Computed properties of In2TeS (Amm2)

In2TeS was built from In2TeS (Fmmm; itself made from InTe by substitution) by rearranging the S and Te atoms into a pattern of space group Amm2.

Method
LDA: plane-wave DFT (VASP), gave the structure
PET-OMat-S: machine-learned potential, relaxed for itself

Computing times, on virtual CPUs of a shared server
Method | k-points | One run
LDA (VASP) | 4×3×3 | 5.6 min on 1 CPU
PET-OMat-S | n/a | under 1 s on 1 CPU
One run is the wall time to compute the 16-atom cell from scratch, at fixed geometry with those k-points, plus any analysis of its bands, orbitals and charges, which differs between methods.

A machine-learned potential finds that this structure, once disturbed, distorts and gains at least 12 meV per atom. The formation energy's elemental references include the S8 molecule.

Properties
Property | Method and value
Formation energy (eV/atom) | LDA gives −0.348, PET-OMat-S gives −0.360
Volume per atom (Å³) | LDA gives 26.64, PET-OMat-S gives 30.41

It has no band gap in LDA.

Stability
At 0 K, PET-OMat-S finds it unstable, with imaginary vibration at the zone centre (down to 34i cm⁻¹).

Structure
data_In2TeS
_symmetry_space_group_name_H-M 'Amm2'
_symmetry_Int_Tables_number 38
_cell_length_a 6.705
_cell_length_b 11.346
_cell_length_c 11.207
_cell_angle_alpha 90
_cell_angle_beta 90
_cell_angle_gamma 90
loop_
_atom_site_label
_atom_site_fract_x
_atom_site_fract_y
_atom_site_fract_z
S1 0.5 0.3347 0.4962
Te1 0 0.3043 0.0003
In1 0.2655 0.246 0.2482
In2 0.2551 0 0.9911
In3 0.2537 0 0.494
S2 0.5 0 0.3289
S3 0 0 0.8306
Te2 0.5 0 0.6947
Te3 0 0 0.1898